Relaxed structures: ZrV2O7

In ZrV2O7, one Zr atom in 4 was replaced by Fe or Re. All runs used one cell of 40 atoms, in which the atoms and the lattice relaxed.

Fe substituting for Zr in ZrV2O7 (Pa-3), 1 in 4, spin-polarized, relaxed in r2SCAN:
{"group": "R-3", "cell": {"a": 12.411, "c": 15.19}, "sites": [["Fe", "3a", 0, 0, 0], ["O", "3b", 0, 0, 0.5], ["O", "9d", 0, 0.5, 0.5], ["O", "18f", 0.0059, 0.6842, 0.3866], ["O", "18f", 0.0086, 0.8805, 0.0724], ["O", "18f", 0.0361, 0.5796, 0.8752], ["O", "18f", 0.0462, 0.1447, 0.349], ["V", "6c", 0, 0, 0.3848], ["V", "18f", 0.0138, 0.2493, 0.8761], ["Zr", "9e", 0, 0.5, 0]]}

Fe substituting for Zr in ZrV2O7 (Pa-3), 1 in 4, spin-polarized, relaxed in PBEsol (doubtful):
{"group": "R-3", "cell": {"a": 12.367, "c": 15.09}, "sites": [["Fe", "3a", 0, 0, 0], ["O", "3b", 0, 0, 0.5], ["O", "9d", 0, 0.5, 0.5], ["O", "18f", 0.0002, 0.8794, 0.0703], ["O", "18f", 0.0045, 0.6836, 0.3855], ["O", "18f", 0.0401, 0.5786, 0.8743], ["O", "18f", 0.0451, 0.1454, 0.3494], ["V", "6c", 0, 0, 0.3845], ["V", "18f", 0.0144, 0.2476, 0.8773], ["Zr", "9e", 0, 0.5, 0]]}

Fe substituting for Zr in ZrV2O7 (Pa-3), 1 in 4, spin-polarized, relaxed in r2SCAN+rVV10:
{"group": "R-3", "cell": {"a": 12.35, "c": 15.152}, "sites": [["Fe", "3a", 0, 0, 0], ["O", "3b", 0, 0, 0.5], ["O", "9d", 0, 0.5, 0.5], ["O", "18f", 0.004, 0.6847, 0.3855], ["O", "18f", 0.0106, 0.882, 0.0727], ["O", "18f", 0.0346, 0.5778, 0.8747], ["O", "18f", 0.0427, 0.1443, 0.348], ["V", "6c", 0, 0, 0.3844], ["V", "18f", 0.0129, 0.2489, 0.8763], ["Zr", "9e", 0, 0.5, 0]]}

Fe substituting for Zr in ZrV2O7 (Pa-3), 1 in 4, spin-polarized, relaxed in HSE06:
{"group": "R-3", "cell": {"a": 12.416, "c": 15.143}, "sites": [["Fe", "3a", 0, 0, 0], ["O", "3b", 0, 0, 0.5], ["O", "9d", 0, 0.5, 0.5], ["O", "18f", 0.0082, 0.6833, 0.388], ["O", "18f", 0.0087, 0.879, 0.0732], ["O", "18f", 0.0362, 0.5818, 0.8757], ["O", "18f", 0.051, 0.1448, 0.3499], ["V", "6c", 0, 0, 0.3851], ["V", "18f", 0.0145, 0.2502, 0.8756], ["Zr", "9e", 0, 0.5, 0]]}

Re substituting for Zr in ZrV2O7 (Pa-3), 1 in 4, relaxed in r2SCAN (doubtful):
{"group": "R-3", "cell": {"a": 12.489, "c": 15.247}, "sites": [["O", "3b", 0, 0, 0.5], ["O", "9d", 0, 0.5, 0.5], ["O", "18f", 0.0013, 0.8763, 0.0729], ["O", "18f", 0.008, 0.684, 0.3865], ["O", "18f", 0.0352, 0.579, 0.8754], ["O", "18f", 0.0503, 0.1449, 0.3495], ["Re", "3a", 0, 0, 0], ["V", "6c", 0, 0, 0.3851], ["V", "18f", 0.0145, 0.2529, 0.8748], ["Zr", "9e", 0, 0.5, 0]]}

Re substituting for Zr in ZrV2O7 (Pa-3), 1 in 4, relaxed in PBEsol:
{"group": "R-3", "cell": {"a": 12.494, "c": 15.235}, "sites": [["O", "3b", 0, 0, 0.5], ["O", "9d", 0, 0.5, 0.5], ["O", "18f", 0.0005, 0.8758, 0.0725], ["O", "18f", 0.0081, 0.6571, 0.0539], ["O", "18f", 0.0359, 0.5798, 0.876], ["O", "18f", 0.0526, 0.1455, 0.3499], ["Re", "3a", 0, 0, 0], ["V", "6c", 0, 0, 0.3852], ["V", "18f", 0.0149, 0.2531, 0.8746], ["Zr", "9e", 0, 0.5, 0]]}

Re substituting for Zr in ZrV2O7 (Pa-3), 1 in 4, relaxed in r2SCAN+rVV10:
{"group": "R-3", "cell": {"a": 12.443, "c": 15.204}, "sites": [["O", "3b", 0, 0, 0.5], ["O", "9d", 0, 0.5, 0.5], ["O", "18f", 0.0022, 0.8769, 0.0732], ["O", "18f", 0.0064, 0.6844, 0.3853], ["O", "18f", 0.0337, 0.5772, 0.8748], ["O", "18f", 0.0475, 0.1446, 0.3485], ["Re", "3a", 0, 0, 0], ["V", "6c", 0, 0, 0.3846], ["V", "18f", 0.0139, 0.2529, 0.8749], ["Zr", "9e", 0, 0.5, 0]]}

Re substituting for Zr in ZrV2O7 (Pa-3), 1 in 4, relaxed in HSE06:
{"group": "R-3", "cell": {"a": 12.447, "c": 15.239}, "sites": [["O", "3b", 0, 0, 0.5], ["O", "9d", 0, 0.5, 0.5], ["O", "18f", 0.0001, 0.125, 0.9272], ["O", "18f", 0.0086, 0.658, 0.055], ["O", "18f", 0.0378, 0.5816, 0.8764], ["O", "18f", 0.0515, 0.1448, 0.3509], ["Re", "3a", 0, 0, 0], ["V", "6c", 0, 0, 0.3857], ["V", "18f", 0.0149, 0.2527, 0.8745], ["Zr", "9e", 0, 0.5, 0]]}
